Relaxed structures: InSn3

In InSn3, every Sn atom was replaced by Mo, Ag, W or Au. Each began in the structure of InSn3, and the atoms and the lattice relaxed within its symmetry.

InSn3 (Fm-3m), unstable to distortion according to a learned potential, relaxed in PBEsol (VASP):
{"group": "Fm-3m", "cell": {"a": 7.498}, "sites": [["In", "4b", 0, 0, 0.5], ["Sn", "4a", 0, 0, 0], ["Sn", "8c", 0.25, 0.25, 0.25]]}

InMo3 (Fm-3m), unstable to distortion according to a learned potential, relaxed in PBEsol (VASP):
{"group": "Fm-3m", "cell": {"a": 6.4}, "sites": [["In", "4b", 0, 0, 0.5], ["Mo", "4a", 0, 0, 0], ["Mo", "8c", 0.25, 0.25, 0.25]]}

InAg3 (Fm-3m), unstable to distortion according to a learned potential, relaxed in PBEsol (VASP):
{"group": "Fm-3m", "cell": {"a": 6.582}, "sites": [["Ag", "4a", 0, 0, 0], ["Ag", "8c", 0.25, 0.25, 0.25], ["In", "4b", 0, 0, 0.5]]}

InW3 (Fm-3m), unstable to distortion according to a learned potential, relaxed in PBEsol (VASP):
{"group": "Fm-3m", "cell": {"a": 6.432}, "sites": [["In", "4b", 0, 0, 0.5], ["W", "4a", 0, 0, 0], ["W", "8c", 0.25, 0.25, 0.25]]}

InW3 (Fm-3m), unstable to distortion according to a learned potential, relaxed in r2SCAN (VASP):
{"group": "Fm-3m", "cell": {"a": 6.441}, "sites": [["In", "4b", 0, 0, 0.5], ["W", "4a", 0, 0, 0], ["W", "8c", 0.25, 0.25, 0.25]]}

InAu3 (Fm-3m), unstable to distortion according to a learned potential, relaxed in PBEsol (VASP):
{"group": "Fm-3m", "cell": {"a": 6.604}, "sites": [["Au", "4a", 0, 0, 0], ["Au", "8c", 0.25, 0.25, 0.25], ["In", "4b", 0, 0, 0.5]]}

InAg3 (Fm-3m), held on the lattice of InSn3, relaxed in PBEsol (VASP):
{"group": "Fm-3m", "cell": {"a": 7.498}, "sites": [["Ag", "4a", 0, 0, 0], ["Ag", "8c", 0.25, 0.25, 0.25], ["In", "4b", 0, 0, 0.5]]}
